Relaxed structures: NdAu2Si2

In NdAu2Si2, every Si atom was replaced by Ge or Sn. Each began in the structure of NdAu2Si2, and the atoms and the lattice relaxed within its symmetry.

NdAu2Ge2 (I4/mmm), spin-polarized, relaxed in PBEsol (VASP):
{"group": "I4/mmm", "cell": {"a": 4.374, "c": 10.436}, "sites": [["Au", "4d", 0, 0.5, 0.25], ["Ge", "4e", 0, 0, 0.3836], ["Nd", "2a", 0, 0, 0]]}

NdAu2Ge2 (I4/mmm), spin-polarized, relaxed in rSCAN (VASP):
{"group": "I4/mmm", "cell": {"a": 4.44, "c": 10.494}, "sites": [["Au", "4d", 0, 0.5, 0.25], ["Ge", "4e", 0, 0, 0.3831], ["Nd", "2a", 0, 0, 0]]}

NdAu2Sn2 (I4/mmm), spin-polarized, unstable to distortion according to a learned potential, relaxed in rSCAN (VASP):
{"group": "I4/mmm", "cell": {"a": 4.705, "c": 11.067}, "sites": [["Au", "4d", 0, 0.5, 0.25], ["Nd", "2a", 0, 0, 0], ["Sn", "4e", 0, 0, 0.3745]]}

NdAu2Ge2 (I4/mmm), held on the lattice of NdAu2Si2, spin-polarized, relaxed in PBEsol (VASP):
{"group": "I4/mmm", "cell": {"a": 4.266, "c": 10.19}, "sites": [["Au", "4d", 0, 0.5, 0.25], ["Ge", "4e", 0, 0, 0.385], ["Nd", "2a", 0, 0, 0]]}

NdAu2Ge2 (I4/mmm), held on the lattice of NdAu2Si2, spin-polarized, relaxed in rSCAN (VASP):
{"group": "I4/mmm", "cell": {"a": 4.322, "c": 10.203}, "sites": [["Au", "4d", 0, 0.5, 0.25], ["Ge", "4e", 0, 0, 0.3844], ["Nd", "2a", 0, 0, 0]]}
